Relaxed structures: SrCoZnP

Films of SrCoZnP with (101) faces were cut to different thicknesses. Each has the bulk's composition, and bare surfaces. Indices refer to the conventional cell of the ordered crystal (P4/nmm). The in-plane lattice was held at the bulk's, and all atoms relaxed.

SrCoZnP (P4/nmm), spin-polarized, relaxed in PBEsol:
{"group": "P4/nmm", "origin": 2, "cell": {"a": 3.707, "c": 11.178}, "sites": [["Co", "2a", 0.25, 0.75, 0], ["P", "2c", 0.25, 0.25, 0.1062], ["Sr", "2c", 0.25, 0.25, 0.7553], ["Zn", "2b", 0.25, 0.75, 0.5]]}

The (101) surface of SrCoZnP (P4/nmm), 3.5 Å film, spin-polarized, relaxed in PBEsol:
8
Lattice="11.7764 0 0 0 3.7073 0 0 0 15.507" pbc="T T F"
P 10.64 0 6.271
Co 11.204 1.854 7.041
Zn 5.743 0 7.5
Sr 8.391 1.854 7.741
Sr 1.635 0 7.766
Zn 4.283 1.854 8.007
Co 10.599 0 8.466
P 11.163 1.854 9.236

The (101) surface of SrCoZnP (P4/nmm), 3.5 Å film, spin-polarized, relaxed in r2SCAN (doubtful):
8
Lattice="11.8154 0 0 0 3.7812 0 0 0 15.507" pbc="T T F"
P 10.669 0 6.291
Co 11.222 1.891 7.036
Zn 5.717 0 7.481
Sr 8.371 1.891 7.61
Sr 1.689 0 7.897
Zn 4.342 1.891 8.026
Co 10.653 0 8.471
P 11.206 1.891 9.216

The (101) surface of SrCoZnP (P4/nmm), 7.0 Å film, spin-polarized, relaxed in PBEsol:
16
Lattice="11.7764 0 0 0 3.7073 0 0 0 19.0255" pbc="T T F"
P 10.816 0 6.477
Co 11.471 1.854 7.19
Sr 8.501 1.854 7.309
Sr 1.97 0 7.469
Co 10.767 0 8.747
Zn 4.726 1.854 8.665
Zn 6.36 0 8.931
P 0.07 1.854 9.294
P 8.79 0 9.732
Zn 2.499 1.854 10.094
Co 9.869 1.854 10.279
Zn 4.134 0 10.36
Sr 6.889 1.854 11.556
Sr 0.358 0 11.716
Co 9.165 0 11.835
P 9.819 1.854 12.549

The (101) surface of SrCoZnP (P4/nmm), 7.0 Å film, spin-polarized, relaxed in r2SCAN:
16
Lattice="11.8154 0 0 0 3.7812 0 0 0 19.0255" pbc="T T F"
P 10.866 0 6.481
Co 11.474 1.891 7.18
Sr 8.503 1.891 7.308
Sr 1.984 0 7.463
Zn 4.759 1.891 8.675
Co 10.807 0 8.752
Zn 6.351 0 8.925
P 0.06 1.891 9.274
P 8.828 0 9.752
Zn 2.537 1.891 10.1
Co 9.897 1.891 10.274
Zn 4.129 0 10.351
Sr 6.905 1.891 11.562
Sr 0.385 0 11.717
Co 9.229 0 11.846
P 9.838 1.891 12.545

The (101) surface of SrCoZnP (P4/nmm), 10.6 Å film, spin-polarized, relaxed in PBEsol:
24
Lattice="11.7764 0 0 0 3.7073 0 0 0 22.5441" pbc="T T F"
P 10.688 0 6.473
Co 11.36 1.854 7.16
Sr 1.903 0 7.405
Sr 8.412 1.854 7.497
Zn 5.8 0 8.357
Co 10.797 0 8.774
Zn 4.153 1.854 8.829
P 0.117 1.854 9.207
P 8.985 0 9.948
Co 10.075 1.854 10.441
Zn 4.097 0 10.49
Sr 6.835 1.854 11.074
Sr 0.857 0 11.47
Co 9.394 0 12.103
Zn 3.595 1.854 12.054
P 10.483 1.854 12.596
P 7.575 0 13.337
Zn 3.539 0 13.715
Co 8.672 1.854 13.77
Zn 1.892 1.854 14.187
Sr 11.057 0 15.047
Sr 5.789 1.854 15.139
Co 8.108 0 15.384
P 8.781 1.854 16.071

The (101) surface of SrCoZnP (P4/nmm), 10.6 Å film, spin-polarized, relaxed in r2SCAN:
24
Lattice="11.8154 0 0 0 3.7812 0 0 0 22.5441" pbc="T T F"
P 10.723 0 6.463
Co 11.34 1.891 7.136
Sr 1.916 0 7.389
Sr 8.377 1.891 7.48
Zn 5.709 0 8.298
Co 10.819 0 8.765
Zn 4.158 1.891 8.888
P 0.087 1.891 9.167
P 9.027 0 9.954
Co 10.1 1.891 10.435
Zn 4.114 0 10.502
Sr 6.86 1.891 11.09
Sr 0.858 0 11.454
Zn 3.604 1.891 12.042
Co 9.433 0 12.109
P 10.507 1.891 12.59
P 7.63 0 13.377
Zn 3.559 0 13.656
Co 8.714 1.891 13.779
Zn 2.008 1.891 14.246
Sr 11.156 0 15.064
Sr 5.802 1.891 15.155
Co 8.193 0 15.408
P 8.81 1.891 16.081
